RuPd5GeSi2 (Amm2)

This crystal was modelled from PtPd5GeSi2 (Amm2; itself made from Pd2Si by substitution) by replacing Pt by Ru.

Structure relaxed by PBEsol in a DFT program. Relaxed separately: the hybrid HSE06, the machine-learned potential MACE-MPA-0 and r2SCAN.

Computing times, on virtual CPUs of a shared Intel Xeon server
Method | k-points | One run
PBEsol | 10×6×6 | 2.2 min on 2 CPUs
r2SCAN | 10×6×6 | 4.9 min on 1 CPU
HSE06 | 10×6×6 | 3.3 min on 8 CPUs
MACE-MPA-0 | n/a | under 1 s on 1 CPU
One run is the wall time to compute the 9-atom cell from scratch, at fixed geometry with those k-points, plus any analysis of its bands, orbitals and charges, which differs between methods.

HSE06 tends to make a metal's bands too wide and its moments too large, so a GGA is often nearer to measurement. The density of states is a broadened average over interpolated bands, and can be 20% or more from the value at the Fermi level itself.

Orthorhombic, Amm2 (No. 38), with a = 3.648 Å, b = 11.095 Å, c = 6.317 Å
Si 4d (0, 0.1643, 0.492)
Ge 2b (1/2, 0, 0.010)
Pd 4d (0, 0.3656, 0.364), 4e (1/2, 0.2016, 0.204), 2b (1/2, 0, 0.604)
Ru 2a (0, 0, 0.265)

Property | PBEsol | HSE06 | MACE-MPA-0 | r2SCAN
Formation energy (eV/atom) | −0.564 | −0.679 | −0.538 | −0.514
Volume per atom (Å³) | 14.20 | 14.36 | 14.65 | 14.50
Bulk modulus (GPa) | 196 | n/a | 170 | n/a
Density of states at E_F (states/eV per atom) | 0.48 | 0.35 | n/a | 0.45
Shear modulus (GPa) | 46 | n/a | 48 | n/a
Debye temperature from elasticity (K) | 298 | n/a | 307 | n/a
Highest phonon at Γ (cm⁻¹) | 389 | n/a | 357 | n/a

It has no band gap in PBEsol, and the states at the Fermi level are mainly Pd d and Ru d. It has none in HSE06 either.

At 0 K, PBEsol finds an imaginary vibration in a supercell of 144 atoms, which may only come from too few k-points.